Relaxed structures: InGaN2

Biaxial strain was applied to InGaN2 in the (0001) plane. Positive strain is tensile. Indices refer to the conventional cell of the ordered crystal (P3m1). The atoms and the rest of the lattice relaxed, so that the only stress is the imposed one.

InGaN2 (P3m1), -1% biaxial strain in the (0001) plane, relaxed in PBE (VASP):
{"group": "P3m1", "cell": {"a": 3.364, "c": 5.593}, "sites": [["Ga", "1a", 0, 0, 0.0058], ["In", "1b", "1/3", "2/3", 0.5044], ["N", "1a", 0, 0, 0.3531], ["N", "1b", "1/3", "2/3", 0.8967]]}

InGaN2 (P3m1), +1% biaxial strain in the (0001) plane, relaxed in PBE (VASP):
{"group": "P3m1", "cell": {"a": 3.432, "c": 5.531}, "sites": [["Ga", "1a", 0, 0, 0.0043], ["In", "1b", "1/3", "2/3", 0.5005], ["N", "1a", 0, 0, 0.3567], ["N", "1b", "1/3", "2/3", 0.8985]]}

InGaN2 (P3m1), +2% biaxial strain in the (0001) plane, relaxed in PBE (VASP):
{"group": "P3m1", "cell": {"a": 3.466, "c": 5.5}, "sites": [["Ga", "1a", 0, 0, 0.0037], ["In", "1b", "1/3", "2/3", 0.4986], ["N", "1a", 0, 0, 0.3584], ["N", "1b", "1/3", "2/3", 0.8993]]}

InGaN2 (P3m1), +2% biaxial strain in the (0001) plane, other dimensions held, relaxed in PBE (VASP):
{"group": "P3m1", "cell": {"a": 3.466, "c": 5.562}, "sites": [["Ga", "1a", 0, 0, 0.0047], ["In", "1b", "1/3", "2/3", 0.4996], ["N", "1a", 0, 0, 0.3574], ["N", "1b", "1/3", "2/3", 0.8983]]}
